Relaxed structures: TiSe2

Biaxial strain was applied to a sheet of TiSe2 in its plane. Positive strain is tensile. Only the atoms relaxed in the strained cells.

A sheet of TiSe2, -0.5% biaxial strain in its plane, relaxed in PBE (GPAW):
3
Lattice="3.521 0 0 -1.7605 3.0493 0 0 0 16.108" pbc="T T F"
Se 1.761 1.016 6.495
Ti 0 0 8.054
Se 0 2.033 9.613

A sheet of TiSe2, +0.5% biaxial strain in its plane, relaxed in PBE (GPAW):
3
Lattice="3.5564 0 0 -1.7782 3.08 0 0 0 16.108" pbc="T T F"
Se 1.778 1.027 6.511
Ti 0 0 8.054
Se 0 2.053 9.597

A sheet of TiSe2, +1% biaxial strain in its plane, relaxed in PBE (GPAW):
3
Lattice="3.5741 0 0 -1.7871 3.0953 0 0 0 16.108" pbc="T T F"
Se 1.787 1.032 6.519
Ti 0 0 8.054
Se 0 2.064 9.589
